Relaxed structures: Ga3P2N

In Ga3P2N, a fraction x of the P atoms was replaced by As. Every composition used one cell of 12 atoms with 4 of these sites, and the atoms and the lattice relaxed.

Ga6AsP3N2 (P1), relaxed in PBEsol (VASP):
12
Lattice="-5.9426 0.0001 0.0013 -0.0006 -5.4678 3.1371 -0.0014 0.0005 6.2752" pbc="T T T"
Ga -5.835 -2.032 1.281
N -5.219 -3.64 2.219
Ga -3.216 -3.651 2.31
Ga -0.251 -3.691 3.942
N -2.248 -3.668 4.051
Ga -2.859 -5.253 5.056
Ga -2.781 -2.054 5.054
P -5.198 -5.394 5.217
As -5.194 -1.879 5.221
P -2.229 -5.394 7.326
P -2.229 -1.894 7.346
Ga -5.836 -5.188 7.46

Ga3As2N (Cmc21), relaxed in PBEsol (VASP):
{"group": "Cmc2_1", "cell": {"a": 11.176, "b": 6.402, "c": 6.055}, "sites": [["As", "8b", 0.1594, 0.3319, 0.3746], ["Ga", "4a", 0, 0.1255, 0.5477], ["Ga", "8b", 0.1423, 0.2989, 0.9746], ["N", "4a", 0, 0.1418, 0.8789]]}
